Hf8Pt (I4/mmm)

Hf8Pt was built from V8Pt (I4/mmm) by replacing V by Hf.

Method
r2SCAN: meta-GGA DFT, gave the structure
PBEsol: plane-wave DFT, relaxed for itself
SevenNet-l3i5: machine-learned potential, relaxed for itself

Computing times, on virtual CPUs of a shared AMD EPYC server
Method | k-points | One run
r2SCAN | 11×11×11 | 2.4 min on 2 CPUs
PBEsol | 11×11×11 | 2.2 min on 2 CPUs
r2SCAN+rVV10 | 11×11×11 | 1.8 min on 2 CPUs
SevenNet-l3i5 | n/a | under 1 s on 1 CPU
One run is the wall time to compute the 9-atom cell from scratch, at fixed geometry with those k-points, plus any analysis of its bands, orbitals and charges, which differs between methods.

A machine-learned potential finds that this structure, once disturbed, distorts and gains at least 31 meV per atom. The density of states is a broadened average over interpolated bands, and can be 20% or more from the value at the Fermi level itself.

Properties
Formation energy (eV/atom): r2SCAN gives −0.119, PBEsol gives −0.138, SevenNet-l3i5 gives −0.185
Volume per atom (Å³): r2SCAN gives 20.94, PBEsol gives 20.30, SevenNet-l3i5 gives 21.11
Density of states at E_F (states/eV per atom): r2SCAN gives 1.32, PBEsol gives 1.36
Highest phonon at Γ (cm⁻¹): PBEsol gives 148, SevenNet-l3i5 gives 133

It has no band gap in r2SCAN, and the states at the Fermi level are mainly Hf d.

Stability
At 0 K, r2SCAN finds a vibration that is very soft or unstable.

Structure
data_Hf8Pt
_symmetry_space_group_name_H-M 'I4/mmm'
_symmetry_Int_Tables_number 139
_cell_length_a 10.687
_cell_length_b 10.687
_cell_length_c 3.3
_cell_angle_alpha 90
_cell_angle_beta 90
_cell_angle_gamma 90
loop_
_atom_site_label
_atom_site_fract_x
_atom_site_fract_y
_atom_site_fract_z
Hf1 0.3405 0.3405 0
Hf2 0 0.3348 0
Pt1 0 0 0